Relaxed structures: Zn6SSe5

Superlattices of Zn6SSe5 and Mg6SSe5 were built with (001) interfaces. Each has n planes of Zn and then n of Mg, and n was varied. Indices refer to the conventional cell of the ordered crystal (Cm). On the hexagonal axes of the simpler crystal in which S and Se aren't told apart, (001) is of the type {0001}. Each stands free: its atoms and lattice relaxed, so the two kinds of layer share one in-plane lattice. The two pure crystals are given unstrained, in the same structure.

Zn6SSe5 (Cm), relaxed in r2SCAN (VASP):
{"group": "Cm", "cell": {"a": 20.614, "b": 3.965, "c": 6.518, "beta": 90.02}, "sites": [["S", "2a", 0.0561, 0.5, 0.6226], ["Se", "2a", 0.1095, 0, 0.1242], ["Se", "2a", 0.2202, 0, 0.6262], ["Se", "2a", 0.2778, 0.5, 0.1274], ["Se", "2a", 0.3906, 0.5, 0.6263], ["Se", "2a", 0.4458, 0, 0.1265], ["Zn", "2a", 0.0555, 0.5, 0.9833], ["Zn", "2a", 0.1071, 0, 0.5034], ["Zn", "2a", 0.2215, 0, 0.0019], ["Zn", "2a", 0.278, 0.5, 0.5027], ["Zn", "2a", 0.3892, 0.5, 0.002], ["Zn", "2a", 0.4487, 0, 0.5035]]}

Zn6SSe5 (Cm), relaxed in PBEsol (VASP):
{"group": "Cm", "cell": {"a": 20.506, "b": 3.947, "c": 6.483, "beta": 90.02}, "sites": [["S", "2a", 0.0562, 0.5, 0.3771], ["Se", "2a", 0.1094, 0, 0.8753], ["Se", "2a", 0.22, 0, 0.3741], ["Se", "2a", 0.2779, 0.5, 0.8733], ["Se", "2a", 0.3904, 0.5, 0.3741], ["Se", "2a", 0.446, 0, 0.8732], ["Zn", "2a", 0.0557, 0.5, 0.0167], ["Zn", "2a", 0.1068, 0, 0.4961], ["Zn", "2a", 0.2214, 0, 0.9981], ["Zn", "2a", 0.2777, 0.5, 0.4978], ["Zn", "2a", 0.3895, 0.5, 0.9983], ["Zn", "2a", 0.4488, 0, 0.4959]]}

Mg3Zn3SSe5 (Cm), 1 + 1 superlattice, relaxed in r2SCAN (VASP):
{"group": "Cm", "cell": {"a": 21.121, "b": 4.066, "c": 6.67, "beta": 90.02}, "sites": [["Mg", "2a", 0.1104, 0, 0.0036], ["Mg", "2a", 0.2786, 0.5, 0.0039], ["Mg", "2a", 0.4443, 0, 0.9828], ["S", "2a", 0.444, 0, 0.6127], ["Se", "2a", 0.0537, 0.5, 0.1351], ["Se", "2a", 0.1094, 0, 0.6181], ["Se", "2a", 0.222, 0, 0.1361], ["Se", "2a", 0.2801, 0.5, 0.6181], ["Se", "2a", 0.3908, 0.5, 0.1323], ["Zn", "2a", 0.0514, 0.5, 0.5031], ["Zn", "2a", 0.2223, 0, 0.503], ["Zn", "2a", 0.393, 0.5, 0.5012]]}

Mg3Zn3SSe5 (Cm), 1 + 1 superlattice, relaxed in PBEsol (VASP):
{"group": "Cm", "cell": {"a": 21.04, "b": 4.047, "c": 6.664, "beta": 90.02}, "sites": [["Mg", "2a", 0.1104, 0, 0.0028], ["Mg", "2a", 0.2787, 0.5, 0.0035], ["Mg", "2a", 0.4443, 0, 0.981], ["S", "2a", 0.4439, 0, 0.6108], ["Se", "2a", 0.0536, 0.5, 0.1371], ["Se", "2a", 0.1094, 0, 0.6166], ["Se", "2a", 0.222, 0, 0.1383], ["Se", "2a", 0.2802, 0.5, 0.617], ["Se", "2a", 0.391, 0.5, 0.1344], ["Zn", "2a", 0.0512, 0.5, 0.5034], ["Zn", "2a", 0.2224, 0, 0.5036], ["Zn", "2a", 0.3931, 0.5, 0.5017]]}

Mg3Zn3SSe5 (Cm), 2 + 2 superlattice, relaxed in r2SCAN (VASP):
{"group": "Cm", "cell": {"a": 21.113, "b": 4.067, "c": 13.335, "beta": 90.02}, "sites": [["Mg", "2a", 0.0558, 0.5, 0.5038], ["Mg", "2a", 0.1071, 0, 0.7522], ["Mg", "2a", 0.2212, 0, 0.4942], ["Mg", "2a", 0.2778, 0.5, 0.7529], ["Mg", "2a", 0.3897, 0.5, 0.494], ["Mg", "2a", 0.4484, 0, 0.7527], ["S", "2a", 0.056, 0.5, 0.1883], ["S", "2a", 0.0562, 0.5, 0.6886], ["Se", "2a", 0.1091, 0, 0.4286], ["Se", "2a", 0.1097, 0, 0.9467], ["Se", "2a", 0.2199, 0, 0.6862], ["Se", "2a", 0.2202, 0, 0.188], ["Se", "2a", 0.2778, 0.5, 0.4282], ["Se", "2a", 0.278, 0.5, 0.9455], ["Se", "2a", 0.3905, 0.5, 0.1883], ["Se", "2a", 0.3905, 0.5, 0.6861], ["Se", "2a", 0.4456, 0, 0.9458], ["Se", "2a", 0.4462, 0, 0.4279], ["Zn", "2a", 0.0556, 0.5, 0.0116], ["Zn", "2a", 0.1068, 0, 0.2433], ["Zn", "2a", 0.2217, 0, 0.0042], ["Zn", "2a", 0.2777, 0.5, 0.2446], ["Zn", "2a", 0.3895, 0.5, 0.0047], ["Zn", "2a", 0.4489, 0, 0.2435]]}

Mg3Zn3SSe5 (Cm), 2 + 2 superlattice, relaxed in PBEsol (VASP):
{"group": "Cm", "cell": {"a": 21.03, "b": 4.052, "c": 13.315, "beta": 90.03}, "sites": [["Mg", "2a", 0.056, 0.5, 0.5043], ["Mg", "2a", 0.1069, 0, 0.7536], ["Mg", "2a", 0.2211, 0, 0.4937], ["Mg", "2a", 0.2778, 0.5, 0.7535], ["Mg", "2a", 0.3898, 0.5, 0.4935], ["Mg", "2a", 0.4485, 0, 0.7536], ["S", "2a", 0.0562, 0.5, 0.1887], ["S", "2a", 0.0564, 0.5, 0.6889], ["Se", "2a", 0.1089, 0, 0.4271], ["Se", "2a", 0.1094, 0, 0.9483], ["Se", "2a", 0.2197, 0, 0.6859], ["Se", "2a", 0.2202, 0, 0.1878], ["Se", "2a", 0.2778, 0.5, 0.9465], ["Se", "2a", 0.2779, 0.5, 0.4266], ["Se", "2a", 0.3906, 0.5, 0.188], ["Se", "2a", 0.3906, 0.5, 0.6857], ["Se", "2a", 0.4456, 0, 0.9471], ["Se", "2a", 0.4465, 0, 0.4263], ["Zn", "2a", 0.0555, 0.5, 0.0129], ["Zn", "2a", 0.1069, 0, 0.2428], ["Zn", "2a", 0.2215, 0, 0.0042], ["Zn", "2a", 0.2777, 0.5, 0.2438], ["Zn", "2a", 0.3892, 0.5, 0.0047], ["Zn", "2a", 0.4491, 0, 0.2427]]}

Mg6SSe5 (Cm), relaxed in r2SCAN (VASP):
{"group": "Cm", "cell": {"a": 21.743, "b": 4.182, "c": 6.743, "beta": 90.02}, "sites": [["Mg", "2a", 0.0513, 0.5, 0.5059], ["Mg", "2a", 0.1105, 0, 0.004], ["Mg", "2a", 0.2222, 0, 0.505], ["Mg", "2a", 0.2786, 0.5, 0.0041], ["Mg", "2a", 0.3931, 0.5, 0.5068], ["Mg", "2a", 0.4442, 0, 0.9865], ["S", "2a", 0.4439, 0, 0.6209], ["Se", "2a", 0.054, 0.5, 0.124], ["Se", "2a", 0.1095, 0, 0.623], ["Se", "2a", 0.2221, 0, 0.1241], ["Se", "2a", 0.2801, 0.5, 0.623], ["Se", "2a", 0.3905, 0.5, 0.1227]]}

Mg6SSe5 (Cm), relaxed in PBEsol (VASP):
{"group": "Cm", "cell": {"a": 21.764, "b": 4.186, "c": 6.718, "beta": 90.02}, "sites": [["Mg", "2a", 0.0512, 0.5, 0.5068], ["Mg", "2a", 0.1104, 0, 0.0051], ["Mg", "2a", 0.2222, 0, 0.5062], ["Mg", "2a", 0.2786, 0.5, 0.0051], ["Mg", "2a", 0.3932, 0.5, 0.5071], ["Mg", "2a", 0.4441, 0, 0.9857], ["S", "2a", 0.4437, 0, 0.6195], ["Se", "2a", 0.0537, 0.5, 0.1236], ["Se", "2a", 0.1094, 0, 0.6225], ["Se", "2a", 0.222, 0, 0.1239], ["Se", "2a", 0.2803, 0.5, 0.6225], ["Se", "2a", 0.3906, 0.5, 0.122]]}
